TaNbO4 (Pmn21)

The starting structure is that of NbO2 (P4_2/mnm), with 1/2 of the Nb replaced by Ta in one ordered arrangement.

The DFT code relaxed the cell in PBEsol, with the DFT code's soft PAW datasets, plane waves to 420 eV, Gaussian smearing of 0.1 eV. A copy was also relaxed with the machine-learned potential SevenNet-0.

Computing times, on virtual CPUs of a shared Intel Xeon (Granite Rapids) server
Method | k-points | One run
PBEsol | 11×3×6 | 2.3 min on 1 CPU
r2SCAN | 11×3×6 | 63 s on 1 CPU
HSEsol | 6×2×4 | 7.4 min on 1 CPU
SevenNet-0 | n/a | under 1 s on 1 CPU
One run is the wall time to compute the 12-atom cell from scratch, at fixed geometry with those k-points, plus any analysis of its bands, orbitals and charges, which differs between methods.

A machine-learned potential finds that this structure, once disturbed, distorts and gains at least 20 meV per atom. The density of states is a broadened average over interpolated bands, and can be 20% or more from the value at the Fermi level itself.

The crystal is orthorhombic (Pmn21). Its primitive cell in extended XYZ format, in Å:
12
Lattice="2.8739 0 0 0 9.8904 0 0 0 4.9318" pbc="T T T"
O 0 9.686 1.375
O 1.437 0.204 3.84
O 0 7.571 3.53
O 1.437 7.176 1.04
O 0 4.762 1.458
O 1.437 5.128 3.923
O 0 2.714 3.506
O 1.437 2.32 1.064
Nb 1.437 8.672 2.476
Nb 0 1.218 0.01
Ta 0 6.197 4.917
Ta 1.437 3.693 2.451

Property | Method and value
Formation energy (eV/atom) | PBEsol gives −2.634
Volume per atom (Å³) | PBEsol gives 11.68, SevenNet-0 gives 12.15
Bulk modulus (GPa) | SevenNet-0 gives 195
Density of states within 0.4 eV of E_F (states/eV per atom) | PBEsol gives 0.41

It has no band gap in PBEsol, and the states at the Fermi level are mainly Nb d and Ta d.

At 0 K, SevenNet-0 finds it unstable, with imaginary vibration in a supercell of 48 atoms (down to 106i cm⁻¹).